Relaxed structures: TiN

One point defect at a time was put into strained TiN: N vacancy; O interstitial. The perfect cell has 32 atoms. Its lattice was held, and the atoms relaxed.

TiN (Immm), under +1% of biaxial strain in the (110) plane, relaxed in PBEsol (Quantum ESPRESSO):
{"group": "Immm", "cell": {"a": 2.955, "b": 3.002, "c": 4.246}, "sites": [["N", "2c", 0, 0, 0.5], ["Ti", "2a", 0, 0, 0]]}

A neutral N vacancy in TiN (Immm), under +1% of biaxial strain in the (110) plane, 32-atom cell, relaxed in PBEsol (Quantum ESPRESSO):
{"group": "Fmmm", "cell": {"a": 8.492, "b": 11.821, "c": 12.01}, "sites": [["N", "4b", 0, 0, 0.5], ["N", "8c", 0, 0.25, 0.25], ["N", "8h", 0, 0.2481, 0], ["N", "8i", 0, 0, 0.2487], ["N", "32p", 0.2486, 0.1243, 0.1244], ["Ti", "8d", 0.25, 0, 0.25], ["Ti", "8e", 0.25, 0.25, 0], ["Ti", "8f", 0.25, 0.25, 0.25], ["Ti", "8g", 0.2377, 0, 0.5], ["Ti", "16m", 0, 0.125, 0.3749], ["Ti", "16m", 0, 0.1305, 0.1308]]}

A neutral O interstitial in TiN (Immm), under +1% of biaxial strain in the (110) plane, 32-atom cell, relaxed in PBEsol (Quantum ESPRESSO):
{"group": "Fmm2", "cell": {"a": 11.821, "b": 12.01, "c": 8.492}, "sites": [["N", "8c", 0, 0.1239, 0.3781], ["N", "8c", 0, 0.1442, 0.8962], ["N", "8d", 0.1235, 0, 0.1221], ["N", "8d", 0.1439, 0, 0.6022], ["N", "16e", 0.124, 0.2475, 0.6267], ["N", "16e", 0.2476, 0.1241, 0.8733], ["O", "4a", 0, 0, 0.7509], ["Ti", "8c", 0, 0.1271, 0.62], ["Ti", "8c", 0, 0.128, 0.1293], ["Ti", "8d", 0.1266, 0, 0.3697], ["Ti", "8d", 0.1281, 0, 0.8817], ["Ti", "16e", 0.126, 0.2476, 0.3766], ["Ti", "16e", 0.2483, 0.1261, 0.1235]]}
